Relaxed structures: FeN

In FeN, every Fe atom was replaced by Ti, V or In. Each began in the structure of FeN, and the atoms and the lattice relaxed within its symmetry.

FeN (I4/mmm), spin-polarized, relaxed in LDA (our DFT code):
{"group": "I4/mmm", "cell": {"a": 2.787, "c": 3.949}, "sites": [["Fe", "2a", 0, 0, 0], ["N", "2b", 0, 0, 0.5]]}

VN (I4/mmm), held on the lattice of FeN, relaxed in PBEsol (VASP):
{"group": "I4/mmm", "cell": {"a": 2.84, "c": 4.006}, "sites": [["N", "2b", 0, 0, 0.5], ["V", "2a", 0, 0, 0]]}

VN (I4/mmm), held on the lattice of FeN, relaxed in LDA (our DFT code):
{"group": "I4/mmm", "cell": {"a": 2.787, "c": 3.949}, "sites": [["N", "2b", 0, 0, 0.5], ["V", "2a", 0, 0, 0]]}

VN (started in I4/mmm), held on the lattice of FeN, relaxed in HSE06 (our DFT code):
{"group": "Fm-3m", "cell": {"a": 4.24}, "sites": [["N", "4b", 0, 0, 0.5], ["V", "4a", 0, 0, 0]]}
